Relaxed structures: AgCuIn4

Films of AgCuIn4 with (100) faces were cut to different thicknesses. Each has the bulk's composition, and bare surfaces. The in-plane lattice was held at the bulk's, and all atoms relaxed.

AgCuIn4 (I422), relaxed in PBEsol (GPAW):
{"group": "I422", "cell": {"a": 6.76, "c": 5.334}, "sites": [["Ag", "2b", 0, 0, 0.5], ["Cu", "2a", 0, 0, 0], ["In", "8j", 0.1577, 0.3423, 0.25]]}

The (100) surface of AgCuIn4 (I422), 6.8 Å film, relaxed in PBEsol (GPAW):
12
Lattice="5.3344 0 0 0 6.7596 0 0 0 18.512" pbc="T T F"
In 1.599 1.228 6.511
In 3.735 5.532 6.511
Ag 0 3.38 7.53
Cu 2.667 3.38 7.892
In 4.011 1.101 8.545
In 1.323 5.659 8.545
In 1.344 2.279 9.967
In 3.99 4.481 9.967
Cu 0 0 10.62
Ag 2.667 0 10.982
In 4.266 2.152 12.001
In 1.068 4.607 12.001

The (100) surface of AgCuIn4 (I422), 10.1 Å film, relaxed in PBEsol (GPAW):
18
Lattice="5.3344 0 0 0 6.7596 0 0 0 21.8918" pbc="T T F"
In 1.713 1.239 6.589
In 3.622 5.521 6.589
Ag 0 3.38 7.501
Cu 2.667 3.38 7.919
In 4.106 1.077 8.615
In 1.228 5.683 8.615
In 1.295 2.266 9.959
In 4.04 4.493 9.959
Cu 0 0 10.946
Ag 2.667 0 10.946
In 4.04 2.266 11.933
In 1.295 4.493 11.933
In 1.228 1.077 13.277
In 4.106 5.683 13.277
Cu 2.667 3.38 13.973
Ag 0 3.38 14.391
In 3.622 1.239 15.303
In 1.713 5.521 15.303

The (100) surface of AgCuIn4 (I422), 13.5 Å film, relaxed in PBEsol (GPAW):
24
Lattice="5.3344 0 0 0 6.7596 0 0 0 25.2716" pbc="T T F"
In 1.7 1.249 6.561
In 3.634 5.511 6.561
Ag 0 3.38 7.521
Cu 2.667 3.38 7.888
In 4.088 1.065 8.629
In 1.246 5.694 8.629
In 1.299 2.251 9.903
In 4.035 4.509 9.903
Cu 0 0 10.964
Ag 2.667 0 10.984
In 3.991 2.321 11.966
In 1.344 4.438 11.966
In 1.323 1.058 13.306
In 4.011 5.701 13.306
Ag 0 3.38 14.287
Cu 2.667 3.38 14.308
In 3.966 1.129 15.369
In 1.368 5.63 15.369
In 1.421 2.314 16.643
In 3.914 4.445 16.643
Cu 0 0 17.384
Ag 2.667 0 17.75
In 4.367 2.131 18.71
In 0.967 4.629 18.71
